Ba2ZnAu (P3m1)

Ba2ZnAu was built from Ba2MgAu (P3m1) by replacing Mg by Zn.

Structure relaxed by r2SCAN in our DFT code. Relaxed separately: PBEsol (our DFT code).

Computing times, on virtual CPUs of a shared AMD EPYC server
Method | k-points | One run
r2SCAN (our DFT code) | 9×9×4 | 47 s on 1 CPU
PBEsol (our DFT code) | 9×9×4 | 43 s on 1 CPU
rSCAN (GPAW) | 9×9×4 | not given
HSE06 (our DFT code) | 9×9×4 | 1.9 min on 6 CPUs
One run is the wall time to compute the 4-atom cell from scratch, at fixed geometry with those k-points, plus any analysis of its bands, orbitals and charges, which differs between methods.

The plasma energy is the unscreened one, from the bands' slopes on the Fermi surface, which was sampled on a fine grid of its own, and not on the k-mesh. It is not the plasmon's energy, which is shifted by transitions between bands. Among metals that have been measured, Drude fits to optical data mostly come within 10% of such values for simple and noble metals. They are up to about 40% lower for transition metals and their compounds, and lower still for strongly correlated ones. The mean over directions is a root mean square. Spin-orbit coupling can matter with Au: in tests on metals with 5d elements, it lowered the plasma energy by 5% typically and 17% at most. The resistivity is only the part that phonons cause in a perfect, ordered crystal, by the Boltzmann equation with harmonic phonons and no thermal expansion. In tests, half of 74 compounds measured 1.1 to 2 times r2SCAN's value, or 1.2 to 2.1 times PBEsol's, in part from their defects. A quarter measured more, carbides often several times as much, and a few about a third less than was computed. Spin-orbit coupling is left out, and can matter with Au: in tests with Ta, W, Re, Ir and Pt, leaving it out put the resistivity 4 to 36% low. With a mean free path under about 3 nm a real metal's resistivity begins to saturate. That is left out, and may be why PBEsol puts titanium's and vanadium's about 25% high. Vanadium's is 60% high in r2SCAN, which makes its coupling too strong. The mean over directions is the inverse of the mean conductivity, and is near a polycrystal's value.

The crystal is trigonal (P3m1). Its primitive cell in extended XYZ format, in Å:
4
Lattice="4.565 0 0 -2.2825 3.9534 0 0 0 9.1382" pbc="T T T"
Zn 2.283 1.318 6.524
Ba 0 0 8.998
Ba 0 2.636 3.985
Au 0 0 5.874

Property | Method and value
Formation energy (eV/atom) | r2SCAN gives −0.340, PBEsol gives −0.278
Volume per atom (Å³) | r2SCAN gives 41.23, PBEsol gives 38.68
Resistivity from phonons at 300 K (mean over directions), in μΩ cm | r2SCAN gives 114, PBEsol gives 112
Drude plasma energy (mean over directions), in eV | r2SCAN gives 2.72, PBEsol gives 2.69

It has no band gap in r2SCAN. It has none in HSE06 either. Local-orbital WC in the program SIESTA disagrees on the formation energy, giving −0.120 eV/atom.

At 0 K, r2SCAN finds no imaginary vibration in a supercell of 72 atoms.